Relaxed structures: LaCo2B2

Films of LaCo2B2 with (100) faces were cut to different thicknesses. Each has the bulk's composition, and bare surfaces. The in-plane lattice was held at the bulk's, and all atoms relaxed.

The (100) surface of LaCo2B2 (I4/mmm), 3.6 Å film, relaxed in PBEsol (VASP):
10
Lattice="3.5586 0 0 0 10.1134 0 0 0 14.7793" pbc="T T F"
La 0 0 6.35
B 1.779 3.091 6.438
B 1.779 7.022 6.438
Co 0 3.342 7.052
Co 0 6.771 7.052
Co 1.779 1.714 7.728
Co 1.779 8.399 7.728
B 0 1.966 8.342
B 0 8.148 8.342
La 1.779 5.057 8.429

The (100) surface of LaCo2B2 (I4/mmm), 5.3 Å film, relaxed in PBEsol (VASP):
15
Lattice="3.5586 0 0 0 10.1134 0 0 0 16.5586" pbc="T T F"
La 1.779 5.057 6.253
B 1.779 1.964 6.693
Co 0 2.734 6.736
Co 0 7.38 6.736
B 1.779 8.149 6.693
La 0 0 8.279
Co 1.779 2.98 8.279
B 0 4.108 8.279
B 0 6.005 8.279
Co 1.779 7.133 8.279
Co 0 2.734 9.823
Co 0 7.38 9.823
B 1.779 1.964 9.866
B 1.779 8.149 9.866
La 1.779 5.057 10.305

The (100) surface of LaCo2B2 (I4/mmm), 7.1 Å film, relaxed in PBEsol (VASP):
20
Lattice="3.5586 0 0 0 10.1134 0 0 0 18.3379" pbc="T T F"
La 1.779 5.057 6.428
B 1.779 2.26 6.688
B 1.779 7.854 6.688
Co 0 2.908 6.89
Co 0 7.206 6.89
La 0 0 7.776
Co 1.779 2.795 8.516
Co 1.779 7.319 8.516
B 0 3.932 8.609
B 0 6.181 8.609
B 1.779 1.125 9.729
B 1.779 8.989 9.729
Co 0 2.262 9.822
Co 0 7.851 9.822
La 1.779 5.057 10.561
Co 1.779 2.149 11.448
Co 1.779 7.964 11.448
B 0 2.797 11.65
B 0 7.317 11.65
La 0 0 11.91
